Relaxed structures from a DFT study of interstitial W in CdS (P63mc)

They can include metastable forms and reference structures, such as a clean host or a free molecule. Learned potentials proposed many of the starting structures, and made any amorphous part.

A periodic cell (Cd24S24W, charge +4, atomic moments summing to 1.8 μB), relaxed in r2SCAN+rVV10:
49
Lattice="8.2872 0 -6.7361 -4.1436 7.1769 -6.7361 4.1436 7.1769 6.7361" pbc="T T T"
W 4.161 7.126 -12.625
S 1.911 8.276 -7.552
S 4.29 4.663 -7.515
S 6.245 8.55 -7.528
Cd 8.159 2.903 -6.874
Cd -1.55 5.735 -6.807
Cd 2.273 5.927 -6.734
Cd 6.151 6.17 -6.719
Cd 4.01 9.39 -6.724
Cd 4.206 2.282 -6.614
Cd -0.096 9.535 -6.615
Cd 8.341 9.656 -6.613
S 6.55 13.308 -4.468
S 8.3 2.08 -4.424
S -2.314 6.153 -4.4
S 6.152 5.911 -4.226
S 2.051 6.043 -4.24
S 4.24 9.476 -4.228
S 4.047 2.375 -4.103
S 8.336 9.491 -4.108
S 0.088 9.651 -4.106
Cd 8.214 4.731 -3.505
Cd 0.078 4.77 -3.478
Cd 3.975 11.782 -3.436
Cd 6.1 1.262 -3.287
Cd 4.069 4.794 -3.338
Cd 6.27 8.27 -3.307
Cd 10.382 8.269 -3.273
Cd 2.138 8.386 -3.308
Cd -1.919 8.462 -3.267
Cd 1.985 1.203 -3.247
Cd 8.329 11.811 -3.248
S 7.961 4.533 -0.994
S -0.042 5.139 -0.99
S 4.485 11.771 -0.984
S 3.98 4.694 -0.809
S 6.34 8.253 -0.787
S 2.088 8.495 -0.787
S 1.788 1.055 -0.596
S 10.572 8.192 -0.642
S 0.042 12.268 -0.612
Cd 9.879 5.689 -0.152
Cd 6.031 5.889 0.013
Cd 2.093 6.118 0.048
Cd 4.274 9.417 0.045
S 2.044 5.895 2.59
S 6.239 6.027 2.574
S 4.082 9.559 2.588
Cd 4.17 4.86 3.437

A periodic cell (Cd24S24W, charge +2, atomic moments summing to 1.8 μB), relaxed in r2SCAN+rVV10:
49
Lattice="8.2872 0 -6.7361 -4.1436 7.1769 -6.7361 4.1436 7.1769 6.7361" pbc="T T T"
W 4.364 7.061 -12.751
Cd 2.055 8.36 -10.059
Cd 4.169 4.684 -9.928
S 1.916 8.282 -7.552
S 4.23 4.648 -7.44
S 6.223 8.576 -7.426
Cd 2.206 5.934 -6.669
Cd 6.103 6.169 -6.699
Cd 3.976 9.446 -6.681
Cd 4.307 2.222 -6.631
Cd -0.118 9.54 -6.637
Cd 8.339 9.732 -6.587
S 6.511 13.228 -4.455
S 8.348 2.09 -4.435
S 6.188 5.918 -4.198
S 2.055 6.056 -4.17
S -2.309 6.183 -4.241
S 4.24 9.559 -4.18
S 4.132 2.365 -4.112
S 8.384 9.519 -4.072
S 0.064 9.641 -4.117
Cd -0.1 4.898 -3.572
Cd 4.299 11.989 -3.55
Cd 8.259 4.643 -3.542
Cd 2.018 1.244 -3.295
Cd 4.093 4.782 -3.338
Cd 6.289 8.303 -3.341
Cd 2.14 8.442 -3.301
Cd 0.062 12.036 -3.306
Cd -1.946 8.489 -3.172
S 7.875 4.555 -1.018
S -0.116 5.18 -1.031
S 4.426 11.835 -1.001
S 3.972 4.73 -0.805
S 6.353 8.291 -0.799
S 2.08 8.521 -0.773
S 1.801 1.262 -0.702
S 10.636 8.155 -0.7
S -0.171 12.177 -0.717
Cd -0.09 2.92 -0.172
Cd 9.863 5.669 -0.203
Cd 2.467 12.96 -0.184
Cd 6.007 5.941 0.047
Cd 2.024 6.117 -0.003
Cd 4.28 9.477 0.01
S 2.06 5.897 2.54
S 4.115 9.624 2.548
S 6.299 6.025 2.59
Cd 2.157 8.271 3.451

A periodic cell (Cd24S24W), relaxed in r2SCAN+rVV10:
49
Lattice="8.2872 0 -6.7361 -4.1436 7.1769 -6.7361 4.1436 7.1769 6.7361" pbc="T T T"
W 4.168 7.195 -11.184
Cd 4.162 5.095 -9.452
Cd 2.352 8.216 -9.425
Cd 5.983 8.249 -9.442
S 4.112 4.642 -7.025
S 1.963 8.445 -6.999
S 6.331 8.414 -7.003
Cd 4.295 2.154 -6.518
Cd -0.29 9.531 -6.533
Cd 8.404 9.804 -6.519
Cd 6.195 5.943 -6.441
Cd 2.046 5.983 -6.429
Cd 4.161 9.572 -6.43
S 8.315 2.337 -4.714
S -2.126 6.025 -4.736
S 6.297 13.228 -4.735
S 4.459 2.227 -4.006
S -0.295 9.395 -4.015
S 8.301 9.925 -4.006
S 2.06 5.984 -3.92
S 6.221 5.978 -3.931
S 4.157 9.602 -3.921
Cd 8.309 4.611 -3.49
Cd -0.176 4.862 -3.503
Cd 4.332 12.096 -3.513
Cd 4.134 4.63 -3.299
Cd 1.95 8.472 -3.314
Cd 6.37 8.451 -3.312
S 2.063 1.249 -1.155
S 10.291 8.337 -1.151
S 0.055 11.897 -1.163
S -0.17 4.884 -0.96
S 4.32 12.04 -0.967
S 8.268 4.59 -0.949
S 6.3 8.347 -0.756
S 2.039 8.446 -0.755
S 4.079 4.708 -0.742
Cd -0.067 2.399 -0.507
Cd 10.382 5.911 -0.531
Cd 2.109 13.178 -0.535
Cd 4.197 9.619 -0.162
Cd 6.231 5.898 -0.139
Cd 1.982 5.99 -0.146
S 6.288 5.949 2.417
S 2.02 5.958 2.413
S 4.158 9.641 2.396
Cd 4.158 4.704 3.036
Cd 2.017 8.42 3.054
Cd 6.298 8.426 3.051

A periodic cell (Cd24S24W, charge +6), relaxed in r2SCAN+rVV10:
49
Lattice="8.2872 0 -6.7361 -4.1436 7.1769 -6.7361 4.1436 7.1769 6.7361" pbc="T T T"
W 4.767 6.89 -12.295
S 1.921 8.303 -7.569
S 6.226 8.461 -7.501
S 4.161 4.89 -7.444
Cd 8.001 2.644 -6.865
Cd 4.11 2.489 -6.723
Cd 6.202 6.092 -6.656
Cd 4.02 9.341 -6.725
Cd -0.021 9.56 -6.7
Cd 2.06 6 -6.585
Cd 8.234 9.619 -6.56
S 6.637 13.315 -4.489
S 8.332 1.711 -4.403
S -2.044 5.964 -4.279
S 4.146 2.493 -4.174
S 6.182 5.931 -4.157
S 4.256 9.447 -4.246
S 0.137 9.559 -4.192
S 2.114 6.105 -4.115
S 8.213 9.525 -4.089
Cd 4.594 11.798 -3.666
Cd 10.347 8.418 -3.378
Cd 5.966 1.119 -3.279
Cd 8.256 4.958 -3.317
Cd 0.394 4.65 -3.197
Cd 4.12 4.843 -3.238
Cd 6.206 8.262 -3.171
Cd 2.205 8.453 -3.23
Cd -1.85 8.61 -3.163
Cd 8.184 11.758 -3.103
Cd 2.307 12.924 -1.459
S 4.478 11.877 -1.123
S 8.132 4.549 -0.859
S 10.262 8.401 -0.854
S -0.002 4.947 -0.766
S 3.972 4.757 -0.701
S 1.987 8.542 -0.749
S 6.21 8.303 -0.634
S 1.825 0.919 -0.366
Cd 9.967 6.021 -0.263
S 0.068 12.328 -0.306
Cd 6.125 5.872 -0.098
Cd 4.119 9.627 -0.059
Cd 2.04 6.184 0.081
S 4.063 9.644 2.506
S 2.077 5.987 2.628
S 6.446 5.929 2.673
Cd 6.179 8.424 2.705
Cd 4.192 4.808 2.852

A periodic cell (Cd24S24W, charge +1, atomic moments summing to 0.9 μB), relaxed in r2SCAN+rVV10:
49
Lattice="8.2872 0 -6.7361 -4.1436 7.1769 -6.7361 4.1436 7.1769 6.7361" pbc="T T T"
W 4.144 7.431 -11.194
Cd 4.166 4.676 -9.869
Cd 2.211 8.444 -9.535
Cd 6.031 8.42 -9.488
S 4.122 4.743 -7.401
S 6.278 8.389 -7.056
S 1.965 8.455 -7.089
Cd 4.228 2.307 -6.64
Cd 6.196 5.91 -6.565
Cd 2.087 5.992 -6.581
Cd -0.246 9.566 -6.52
Cd 4.136 9.589 -6.488
S 8.291 2.517 -4.697
S -2.244 6.012 -4.484
S 6.395 13.175 -4.47
S 8.305 9.6 -4.152
S 4.374 2.307 -4.119
S 2.081 5.994 -4.066
S 6.175 5.94 -4.05
S -0.226 9.418 -4.01
S 4.157 9.649 -3.98
Cd 8.312 4.796 -3.398
Cd -0.072 4.864 -3.446
Cd 2.013 8.438 -3.351
Cd 4.232 12.085 -3.351
Cd 4.104 4.674 -3.283
Cd 6.249 8.365 -3.332
S 2.11 1.193 -1.072
S 0.035 11.896 -1.052
S 10.28 8.302 -1.044
S 8.284 4.665 -0.885
S -0.103 4.835 -0.936
S 4.116 4.719 -0.751
S 2.095 8.371 -0.809
S 6.278 8.362 -0.788
S 4.231 12.008 -0.839
Cd -0.038 2.342 -0.514
Cd 10.399 5.904 -0.305
Cd 2.055 13.16 -0.318
Cd 6.229 5.938 -0.09
Cd 2.016 5.954 -0.098
Cd 4.184 9.576 -0.09
Cd 0.133 9.664 0.068
S 2.088 5.918 2.442
S 6.293 5.979 2.453
S 4.154 9.645 2.462
Cd 6.288 8.43 3.131
Cd 4.211 4.713 3.15
Cd 2.112 8.326 3.169

A periodic cell (Cd24S24W, charge +1, atomic moments summing to 2.5 μB), relaxed in r2SCAN+rVV10:
49
Lattice="8.2872 0 -6.7361 -4.1436 7.1769 -6.7361 4.1436 7.1769 6.7361" pbc="T T T"
W 4.161 7.526 -11.244
Cd 1.944 8.496 -9.796
Cd 6.321 8.471 -9.765
S 4.127 4.745 -7.441
S 6.248 8.343 -7.314
S 2.045 8.404 -7.341
Cd 6.346 13.17 -6.784
Cd 6.223 5.907 -6.658
Cd 2.061 5.967 -6.687
Cd 4.161 9.594 -6.667
S 8.27 2.624 -4.39
S -2.232 5.949 -4.287
S 4.159 2.383 -4.201
S 2.05 6.001 -4.162
S -0.004 9.507 -4.155
S 8.289 9.463 -4.193
S 6.41 13.136 -4.207
S 6.191 5.942 -4.134
S 4.183 9.635 -4.139
Cd -0.004 4.793 -3.396
Cd 2.124 8.401 -3.359
Cd 4.098 4.76 -3.343
Cd 6.197 8.338 -3.35
Cd 4.151 12.003 -3.313
Cd 8.331 4.991 -3.245
Cd 8.332 11.717 -3.173
S 2.108 1.193 -0.969
S 10.277 8.324 -0.979
S 0.009 11.871 -0.958
S -0.057 4.75 -0.896
S 4.144 4.755 -0.818
S 8.351 4.793 -0.762
S 2.081 8.332 -0.835
S 6.2 8.36 -0.822
S 4.136 12 -0.81
Cd -0.042 2.292 -0.233
Cd 2.031 5.924 -0.08
Cd 4.131 9.576 -0.064
Cd 1.984 13.176 -0.124
Cd 6.22 5.961 -0.045
Cd 8.292 9.494 0.01
Cd 0.075 9.572 0.036
Cd 4.046 2.398 0.065
S 2.123 5.912 2.454
S 6.284 5.994 2.488
S 4.114 9.613 2.473
Cd 2.112 8.296 3.243
Cd 6.184 8.398 3.249
Cd 4.221 4.76 3.261

A periodic cell (Cd24S24W, charge +3, atomic moments summing to 2.6 μB), relaxed in r2SCAN+rVV10:
49
Lattice="8.2872 0 -6.7361 -4.1436 7.1769 -6.7361 4.1436 7.1769 6.7361" pbc="T T T"
W 4.142 7.157 -12.614
S 4.256 4.658 -7.514
S 1.917 8.29 -7.525
S 6.237 8.511 -7.518
Cd 2.24 5.928 -6.712
Cd 6.141 6.127 -6.712
Cd 4.022 9.409 -6.72
Cd 4.219 2.269 -6.618
Cd -0.114 9.533 -6.616
Cd 8.325 9.663 -6.616
S 8.272 2.099 -4.389
S -2.298 6.13 -4.382
S 6.482 13.261 -4.403
S 6.156 5.907 -4.21
S 2.041 6.044 -4.212
S 4.238 9.517 -4.217
S 4.056 2.376 -4.105
S 8.35 9.473 -4.101
S 0.065 9.643 -4.103
Cd 8.232 4.711 -3.518
Cd -0.02 4.833 -3.512
Cd 4.14 11.887 -3.488
Cd 1.99 1.203 -3.262
Cd 6.091 1.214 -3.274
Cd 4.062 4.787 -3.33
Cd 6.262 8.278 -3.318
Cd 10.404 8.259 -3.269
Cd 2.137 8.41 -3.317
Cd -1.953 8.453 -3.267
Cd 8.307 11.814 -3.262
Cd 0.058 12.028 -3.272
S 7.986 4.555 -0.994
S -0.048 5.114 -0.989
S 4.455 11.788 -0.983
S 3.998 4.707 -0.801
S 6.324 8.268 -0.791
S 2.081 8.49 -0.789
S 1.844 1.077 -0.643
S 10.563 8.194 -0.643
S 0.021 12.197 -0.645
Cd -0.05 2.861 -0.154
Cd 9.943 5.66 -0.14
Cd 2.519 12.937 -0.137
Cd 6.053 5.9 0.022
Cd 2.084 6.111 0.036
Cd 4.258 9.437 0.045
S 2.067 5.886 2.58
S 6.268 6.014 2.571
S 4.087 9.585 2.589

A periodic cell (Cd24S24W, charge +5, atomic moments summing to 0.9 μB), relaxed in r2SCAN+rVV10:
49
Lattice="8.2872 0 -6.7361 -4.1436 7.1769 -6.7361 4.1436 7.1769 6.7361" pbc="T T T"
W 4.699 6.841 -12.156
S 1.855 8.373 -7.534
S 6.217 8.487 -7.454
S 4.15 4.879 -7.414
Cd 8.094 2.639 -6.904
Cd 4.1 2.458 -6.71
Cd 6.204 6.103 -6.667
Cd 3.988 9.369 -6.725
Cd -0.195 9.513 -6.655
Cd 2.049 6.047 -6.626
Cd 8.227 9.744 -6.6
S 6.648 13.316 -4.45
S 8.337 1.861 -4.406
S 4.142 2.448 -4.157
S 6.21 5.867 -4.159
S -2.07 5.961 -4.164
S 4.245 9.425 -4.235
S 2.137 6.1 -4.14
S 8.21 9.492 -4.113
S 0.104 9.554 -4.141
Cd 4.593 11.783 -3.669
Cd 8.297 4.86 -3.364
Cd 10.348 8.405 -3.371
Cd 6.086 1.214 -3.255
Cd 0.385 4.666 -3.24
Cd 4.12 4.809 -3.248
Cd 6.213 8.215 -3.203
Cd 2.18 8.441 -3.219
Cd -1.922 8.625 -3.133
Cd 8.192 11.705 -3.076
Cd 2.332 13.055 -1.5
S 4.458 11.897 -1.128
S 8.185 4.575 -0.877
S -0.009 4.968 -0.81
S 10.278 8.425 -0.846
S 3.978 4.722 -0.709
S 6.189 8.294 -0.656
S 1.959 8.537 -0.737
S 0.132 12.327 -0.392
S 1.786 0.905 -0.345
Cd 10.088 6.003 -0.318
Cd 6.136 5.846 -0.122
Cd 4.098 9.634 -0.09
Cd 2.051 6.166 0.059
S 4.066 9.636 2.491
S 6.468 5.897 2.59
S 2.099 5.974 2.616
Cd 6.168 8.389 2.725
Cd 4.215 4.8 2.936

A periodic cell (Cd24S24W, charge +4, atomic moments summing to 1.8 μB), relaxed in r2SCAN+rVV10:
49
Lattice="8.2872 0 -6.7361 -4.1436 7.1769 -6.7361 4.1436 7.1769 6.7361" pbc="T T T"
Cd 2.233 8.47 -10.024
S 4.085 5.153 -7.754
S 2.089 8.546 -7.555
S 6.205 8.526 -7.562
Cd 4.106 2.868 -7.037
Cd -1.916 5.956 -6.784
Cd 1.979 6.155 -6.767
Cd -0.143 9.401 -6.789
Cd 6.677 12.901 -6.792
Cd 8.172 2.344 -6.691
Cd 6.216 6.151 -6.736
Cd 4.17 9.693 -6.644
S 4.174 2.08 -4.514
S 5.93 13.329 -4.381
S 1.913 5.956 -4.267
S -2.133 6.063 -4.289
S 0.041 9.513 -4.29
S 8.354 2.485 -4.179
S 6.193 5.92 -4.187
S 8.22 9.598 -4.15
S 4.169 9.458 -4.138
Cd 4.019 4.97 -3.495
Cd 8.295 12.012 -3.523
Cd -0.141 4.788 -3.366
Cd 8.297 4.848 -3.296
Cd 2.051 8.318 -3.344
Cd 6.242 8.292 -3.292
Cd -2.038 8.399 -3.348
Cd 10.259 8.373 -3.269
Cd 4.162 11.77 -3.264
S 3.797 4.559 -1.028
S 0.292 11.78 -0.995
S 1.914 1.116 -0.911
S -0.2 4.699 -0.844
S 2.148 8.262 -0.827
S 4.241 11.85 -0.801
S 8.306 5.088 -0.655
S 10.09 8.2 -0.652
S 6.386 8.226 -0.635
Cd 5.766 5.697 -0.273
Cd 1.852 5.896 -0.024
Cd 0.1 9.43 0.043
Cd 4.154 9.469 0.084
W 8.213 7.192 0.928
S 6.519 6.071 2.226
S 2.047 6.035 2.522
S 4.024 9.552 2.594
Cd 3.889 4.611 3.306
Cd 6.095 8.444 3.354

A periodic cell (Cd24S24W, charge +4, atomic moments summing to 1.8 μB), relaxed in r2SCAN+rVV10:
49
Lattice="8.2872 0 -6.7361 -4.1436 7.1769 -6.7361 4.1436 7.1769 6.7361" pbc="T T T"
Cd 4.201 4.851 -10.004
Cd 2.115 8.298 -10.009
Cd 6.141 8.404 -10.027
S 4.186 5.019 -7.412
S 5.945 8.197 -7.36
S 2.265 8.26 -7.322
Cd 4.102 10.059 -7.228
Cd 1.724 5.674 -6.996
Cd 6.612 5.669 -6.768
Cd 8.216 9.523 -6.672
Cd 4.184 2.514 -6.617
Cd 0.025 9.498 -6.622
W 4.143 7.393 -5.748
S 2.475 6.101 -4.533
S 4.2 9.367 -4.478
S 5.982 6.249 -4.351
S -2.059 6.06 -4.196
S 8.401 9.669 -4.168
S 6.234 13.105 -4.151
S 4.206 2.315 -4.102
S 8.231 2.48 -4.087
S -0.077 9.573 -4.108
Cd 8.314 4.932 -3.53
Cd 4.049 12.141 -3.484
Cd -0.253 4.612 -3.374
Cd 1.955 8.371 -3.377
Cd 2.089 1.183 -3.305
Cd 4.245 4.643 -3.262
Cd 6.401 8.561 -3.233
S 8.255 5.209 -1.009
S 3.849 11.777 -1.004
S 0.296 4.628 -0.94
S 1.947 8.306 -0.902
S 2.158 1.114 -0.784
S 4.262 4.688 -0.792
S 10.376 8.52 -0.782
S 6.238 8.553 -0.774
S -0.161 11.879 -0.815
Cd 2.252 5.973 -0.029
Cd 10.4 6.144 0.043
Cd 6.133 6.162 0.004
Cd 4.014 9.444 -0.025
Cd 1.897 13.09 -0.007
Cd 0.109 2.274 0.093
S 6.099 5.998 2.502
S 2.079 6.08 2.467
S 4.211 9.533 2.477
Cd 4.064 4.809 3.402
Cd 2.142 8.405 3.435

A periodic cell (Cd24S24W, charge +2, atomic moments summing to 1.7 μB), relaxed in r2SCAN+rVV10:
49
Lattice="8.2872 0 -6.7361 -4.1436 7.1769 -6.7361 4.1436 7.1769 6.7361" pbc="T T T"
Cd 2.191 8.426 -10.061
Cd 4.237 4.813 -10.022
S 4.083 4.859 -7.503
S 6.216 8.416 -7.487
S 2.065 8.469 -7.539
Cd 4.333 2.504 -6.761
Cd 2.002 6.058 -6.747
Cd -0.134 9.303 -6.651
Cd 6.503 13.206 -6.672
Cd 6.094 6.058 -6.588
Cd 4.145 9.529 -6.619
S 4.241 2.318 -4.249
S 1.99 6.079 -4.234
S 0.059 9.594 -4.173
S 6.341 13.213 -4.156
S 8.391 2.45 -4.123
S -2.028 6.013 -4.148
S 4.194 9.601 -4.104
S 8.348 9.596 -4.127
S 6.174 5.96 -4.018
Cd 3.994 4.734 -3.62
Cd 8.332 4.829 -3.368
Cd 6.282 8.39 -3.399
Cd 0.014 4.823 -3.273
Cd -1.997 8.387 -3.29
Cd 2.113 8.41 -3.292
Cd 4.338 11.98 -3.309
Cd 2.168 1.344 -3.217
S 3.155 4.193 -1.213
S 0.078 11.858 -0.89
S 1.953 0.958 -0.769
S -0.248 4.779 -0.755
S 2.129 8.324 -0.765
S 10.449 8.37 -0.822
S 4.186 11.88 -0.819
S 8.429 4.894 -0.69
S 6.37 8.357 -0.738
Cd 5.147 5.285 -0.584
Cd 0.056 2.415 0.069
Cd 1.805 5.975 0.059
Cd 0.043 9.525 0.071
Cd 4.15 9.543 0.102
Cd 2.104 12.967 0.089
W 7.193 6.519 0.417
S 6.361 6.049 2.52
S 2.114 6.027 2.565
S 4.243 9.605 2.599
Cd 4.162 4.794 3.33
Cd 2.16 8.421 3.394

A periodic cell (Cd24S24W, charge +1, atomic moments summing to 0.8 μB), relaxed in r2SCAN+rVV10:
49
Lattice="8.2872 0 -6.7361 -4.1436 7.1769 -6.7361 4.1436 7.1769 6.7361" pbc="T T T"
Cd 4.164 4.831 -10.146
Cd 2.034 8.296 -9.881
S 4.095 4.79 -7.617
S 6.225 8.227 -7.413
S 1.911 8.387 -7.384
Cd 4.12 9.555 -6.794
Cd 6.243 5.785 -6.747
Cd 2.027 5.948 -6.719
Cd 8.188 2.413 -5.853
S -2.194 6.156 -4.381
S 4.334 2.392 -4.308
S 8.172 9.636 -4.261
S 6.183 5.895 -4.217
S 2.006 5.978 -4.188
S 4.131 9.523 -4.23
S -0.049 9.628 -4.22
S 6.216 13.204 -4.198
Cd -0.198 4.874 -3.632
S 8.337 2.407 -3.465
Cd 6.19 8.293 -3.477
Cd 2.022 8.394 -3.46
Cd 4.067 4.75 -3.408
Cd 4.206 11.896 -3.426
Cd 8.245 4.93 -3.175
Cd -1.909 8.342 -3.174
W -0.085 2.434 -2.397
S 1.737 1.399 -0.947
S 4.145 4.798 -0.878
S 1.998 8.287 -0.895
S 6.308 8.357 -0.929
S -0.062 11.94 -0.907
S 4.059 12.021 -0.873
S -0.017 4.374 -0.726
S 8.343 4.865 -0.668
S 10.698 8.551 -0.748
Cd 4.126 9.538 -0.435
Cd 1.942 13.272 -0.193
Cd 1.999 5.858 -0.114
Cd 8.398 9.564 -0.141
Cd 3.929 2.444 -0.008
Cd 6.19 6.002 0
Cd 10.446 6.096 0.01
Cd -0.022 9.567 -0.044
S 4.556 9.374 2.163
S 1.949 5.979 2.432
S 6.227 5.854 2.532
Cd 1.95 8.404 3.091
Cd 4.033 4.861 3.308
Cd 6.595 8.189 3.26

A periodic cell (Cd24S24W, charge +1, atomic moments summing to 1 μB), relaxed in r2SCAN+rVV10:
49
Lattice="8.2872 0 -6.7361 -4.1436 7.1769 -6.7361 4.1436 7.1769 6.7361" pbc="T T T"
Cd 2.045 8.334 -10.074
Cd 6.242 8.314 -10.021
S 4.016 4.77 -7.596
S 2.105 8.308 -7.533
S 6.371 8.231 -7.437
Cd 8.298 2.286 -6.65
Cd 6.126 5.77 -6.709
Cd 1.956 5.923 -6.7
Cd -1.983 6.133 -6.696
Cd 4.186 9.443 -6.67
Cd 0.111 9.579 -6.65
W 8.309 8.305 -6.059
S 4.132 2.363 -4.172
S -2.101 5.936 -4.186
S 6.181 5.892 -4.174
S 2.021 5.961 -4.169
S 4.106 9.524 -4.152
S 6.16 13.109 -4.173
S 8.302 2.301 -4.12
S -0.042 9.636 -4.102
S 8.259 9.439 -4.021
Cd -0.031 4.73 -3.365
Cd 4.082 4.737 -3.356
Cd 8.264 4.699 -3.352
Cd 2.006 8.359 -3.356
Cd 8.243 11.955 -3.382
Cd 2.085 1.168 -3.316
Cd 6.089 8.253 -3.293
Cd 4.099 11.911 -3.318
Cd 10.443 8.326 -3.171
S -0.059 12.881 -1.195
S 2.167 1.323 -0.793
S -0.068 4.646 -0.835
S 8.327 4.652 -0.822
S 4.214 4.752 -0.824
S 1.918 8.22 -0.791
S 6.107 8.337 -0.792
S 4.038 11.853 -0.785
S 10.238 8.499 -0.702
Cd 0.002 10.642 -0.41
Cd 2.062 5.759 -0.104
Cd 6.296 5.942 -0.032
Cd 10.17 6.103 0.063
Cd 4.02 9.46 0.072
Cd 8.117 9.607 0.05
S 1.889 6.064 2.428
S 6.265 5.995 2.487
S 4.133 9.506 2.581
Cd 4.067 4.939 3.084

A periodic cell (Cd24S24W, charge +1, atomic moments summing to 2.5 μB), relaxed in r2SCAN+rVV10:
49
Lattice="8.2872 0 -6.7361 -4.1436 7.1769 -6.7361 4.1436 7.1769 6.7361" pbc="T T T"
Cd 4.114 4.82 -10.089
Cd 2.033 8.325 -10.063
S 4.029 4.8 -7.573
S 6.384 8.195 -7.474
S 2.126 8.322 -7.524
Cd 8.289 2.245 -6.654
Cd 6.169 5.76 -6.69
Cd 1.958 5.934 -6.699
Cd -1.943 6.168 -6.735
Cd 4.242 9.434 -6.686
Cd 0.143 9.62 -6.661
W 8.284 8.546 -6.052
S 4.119 2.338 -4.179
S 6.186 5.84 -4.159
S -2.082 5.911 -4.224
S 2.014 5.906 -4.167
S 4.11 9.483 -4.158
S 6.17 13.105 -4.187
S 8.309 2.258 -4.118
S -0.017 9.598 -4.112
S 8.232 9.465 -3.89
Cd -0.041 4.672 -3.366
Cd 2.017 8.3 -3.383
Cd 4.081 4.699 -3.331
Cd 8.273 4.655 -3.339
Cd 6.082 8.191 -3.286
Cd -2.022 8.28 -3.318
Cd 4.128 11.872 -3.329
Cd 10.417 8.243 -3.196
S -0.049 13.084 -1.259
S 2.201 1.365 -0.797
S -0.071 4.602 -0.841
S 8.331 4.654 -0.808
S 4.182 4.796 -0.806
S 1.859 8.225 -0.811
S 6.068 8.337 -0.781
S 4.052 11.849 -0.795
S 10.199 8.537 -0.722
Cd -0.013 10.897 -0.36
Cd 1.999 5.785 -0.084
Cd 6.289 5.944 -0.026
Cd 10.156 6.149 0.048
Cd 8.073 9.625 0.038
Cd 3.957 9.447 0.056
S 1.928 5.966 2.452
S 6.296 5.967 2.491
S 4.104 9.455 2.57
Cd 4.115 4.886 3.104
Cd 6.212 8.321 3.417

A periodic cell (Cd24S24W, charge +2, atomic moments summing to 1.7 μB), relaxed in r2SCAN+rVV10:
49
Lattice="8.2872 0 -6.7361 -4.1436 7.1769 -6.7361 4.1436 7.1769 6.7361" pbc="T T T"
Cd 2.025 8.307 -10.04
S 3.99 4.741 -7.635
S 2.089 8.314 -7.499
S 6.233 8.169 -7.448
Cd 8.265 2.285 -6.67
Cd 6.09 5.684 -6.686
Cd 1.982 5.928 -6.675
Cd -1.953 6.175 -6.676
Cd 4.096 9.538 -6.631
Cd 0.113 9.611 -6.606
W 8.248 8.393 -6.31
S -2.069 5.907 -4.169
S 6.186 5.853 -4.168
S 8.254 9.401 -4.228
S 6.177 13.097 -4.185
S 4.123 2.344 -4.149
S 8.272 2.267 -4.127
S 2.043 5.916 -4.136
S 4.135 9.506 -4.117
S -0.016 9.61 -4.034
Cd -2.067 8.302 -3.379
Cd 2.039 8.313 -3.413
Cd 8.256 11.949 -3.415
Cd 2.076 1.16 -3.277
Cd -0.011 4.684 -3.332
Cd 4.106 4.7 -3.297
Cd 8.257 4.655 -3.342
Cd 6.121 8.198 -3.299
Cd 4.132 11.904 -3.302
Cd 10.406 8.238 -3.222
S -0.035 13.046 -1.196
S 2.176 1.37 -0.756
S -0.065 4.667 -0.811
S 8.342 4.695 -0.816
S 4.213 4.778 -0.777
S 1.957 8.225 -0.753
S 6.107 8.345 -0.811
S 10.196 8.551 -0.764
S 4.05 11.891 -0.776
Cd -0.062 10.78 -0.563
Cd 2.054 5.741 -0.023
Cd 6.3 5.965 -0.011
Cd 10.165 6.178 0.063
Cd 4.097 9.538 0.105
Cd 8.095 9.61 0.086
S 1.94 5.947 2.489
S 6.314 5.997 2.501
S 4.106 9.468 2.601
Cd 4.149 4.93 3.118
